Relaxed structures: CoZnTe2

Films of CoZnTe2 with (11-20) faces were cut to different thicknesses. Each has the bulk's composition, and bare surfaces. Indices refer to the conventional cell of the ordered crystal (R3m). On the cubic axes of the simpler crystal in which Co and Zn aren't told apart, (11-20) is of the type {110}. The in-plane lattice was held at the bulk's, and all atoms relaxed.

The (11-20) surface of CoZnTe2 (R3m), 6.2 Å film, spin-polarized, relaxed in PBEsol (GPAW):
12
Lattice="7.1621 0.0026 0 -2.3871 6.7484 0 0 0 17.1373" pbc="T T F"
Te 1.237 4.174 6.22
Te 5.784 0.762 6.31
Zn -1.039 3.203 6.96
Co 1.533 6.294 7.48
Zn -0.099 0.298 8.569
Te 2.363 1.276 8.569
Co 2.046 3.959 8.569
Te 4.534 4.418 8.569
Co 1.533 6.294 9.657
Zn -1.039 3.203 10.177
Te 5.784 0.762 10.827
Te 1.237 4.174 10.918
